Trigonal Hf5ZrN6 from first principles

The starting structure is that of HfN (Fm-3m), with 1/6 of the Hf replaced by Zr in one ordered arrangement.

Method
Structure relaxed by PBE in the program VASP. Relaxed separately: the machine-learned potential PET-OMat-S.

Computing times, on virtual CPUs of a shared server
Method | k-points | One run
PBE (VASP) | 11×11×2 | 4.5 min on 1 CPU
LAK (VASP) | 11×11×2 | 5.1 min on 2 CPUs
PET-OMat-S | n/a | under 1 s on 1 CPU
One run is the wall time to compute the 12-atom cell from scratch, at fixed geometry with those k-points, plus any analysis of its bands, orbitals and charges, which differs between methods.

The density of states is a broadened average over interpolated bands, and can be 20% or more from the value at the Fermi level itself.

Structure
Trigonal, P-3m1 (No. 164), with a = 3.214 Å, c = 15.754 Å
N 2d (2/3, 1/3, 0.0830), 2c (0, 0, 0.2489), 2d (1/3, 2/3, 0.4121)
Zr 1b (0, 0, 1/2)
Hf 2d (1/3, 2/3, 0.1654), 1a (0, 0, 0), 2d (2/3, 1/3, 0.3328)

Stability
At 0 K, PET-OMat-S finds no imaginary vibration in a supercell of 48 atoms.

Properties
Property | Method and value
Formation energy (eV/atom) | PBE gives −1.756, PET-OMat-S gives −1.811
Volume per atom (Å³) | PBE gives 11.74, PET-OMat-S gives 11.74
Bulk modulus (GPa) | PET-OMat-S gives 250
Density of states within 0.4 eV of E_F (states/eV per atom) | PBE gives 0.32

It has no band gap in PBE, and the states at the Fermi level are mainly Hf d.